Relaxed structures: SiAl7

In SiAl7, one Si atom in 8 was replaced by Cd, Sn or Hg. All runs used one cell of 64 atoms, in which the atoms and the lattice relaxed.

SiAl7 (P4/mmm), relaxed in PBEsol:
{"group": "P4/mmm", "cell": {"a": 5.673, "c": 3.947}, "sites": [["Al", "1a", 0, 0, 0], ["Al", "2f", 0, 0.5, 0], ["Al", "4k", 0.2528, 0.2528, 0.5], ["Si", "1c", 0.5, 0.5, 0]]}

Cd substituting for Si in SiAl7 (P4/mmm), 1 in 8, relaxed in PBEsol:
{"group": "I4/mmm", "cell": {"a": 11.34, "c": 15.938}, "sites": [["Al", "8f", 0.25, 0.25, 0.25], ["Al", "8h", 0.2497, 0.2497, 0], ["Al", "8i", 0, 0.2557, 0], ["Al", "8j", 0, 0.2494, 0.5], ["Al", "16m", 0.1235, 0.1235, 0.3751], ["Al", "16m", 0.1261, 0.1261, 0.1278], ["Al", "16n", 0, 0.2503, 0.2501], ["Al", "32o", 0.1237, 0.3759, 0.375], ["Cd", "2a", 0, 0, 0], ["Si", "2b", 0, 0, 0.5], ["Si", "4c", 0, 0.5, 0], ["Si", "4d", 0, 0.5, 0.25], ["Si", "4e", 0, 0, 0.2505]]}

Sn substituting for Si in SiAl7 (P4/mmm), 1 in 8, relaxed in PBEsol:
{"group": "I4/mmm", "cell": {"a": 11.376, "c": 15.914}, "sites": [["Al", "8f", 0.25, 0.25, 0.25], ["Al", "8h", 0.2497, 0.2497, 0], ["Al", "8i", 0, 0.2585, 0], ["Al", "8j", 0, 0.2496, 0.5], ["Al", "16m", 0.1234, 0.1234, 0.3752], ["Al", "16m", 0.1274, 0.1274, 0.1291], ["Al", "16n", 0, 0.2506, 0.2506], ["Al", "32o", 0.123, 0.3758, 0.3746], ["Si", "2b", 0, 0, 0.5], ["Si", "4c", 0, 0.5, 0], ["Si", "4d", 0, 0.5, 0.25], ["Si", "4e", 0, 0, 0.2503], ["Sn", "2a", 0, 0, 0]]}

Hg substituting for Si in SiAl7 (P4/mmm), 1 in 8, relaxed in PBEsol:
{"group": "I4/mmm", "cell": {"a": 11.334, "c": 15.962}, "sites": [["Al", "8f", 0.25, 0.25, 0.25], ["Al", "8h", 0.2498, 0.2498, 0], ["Al", "8i", 0, 0.2564, 0], ["Al", "8j", 0, 0.2494, 0.5], ["Al", "16m", 0.1235, 0.1235, 0.3749], ["Al", "16m", 0.1263, 0.1263, 0.1278], ["Al", "16n", 0, 0.2502, 0.2499], ["Al", "32o", 0.1237, 0.3759, 0.3749], ["Hg", "2a", 0, 0, 0], ["Si", "2b", 0, 0, 0.5], ["Si", "4c", 0, 0.5, 0], ["Si", "4d", 0, 0.5, 0.25], ["Si", "4e", 0, 0, 0.2496]]}
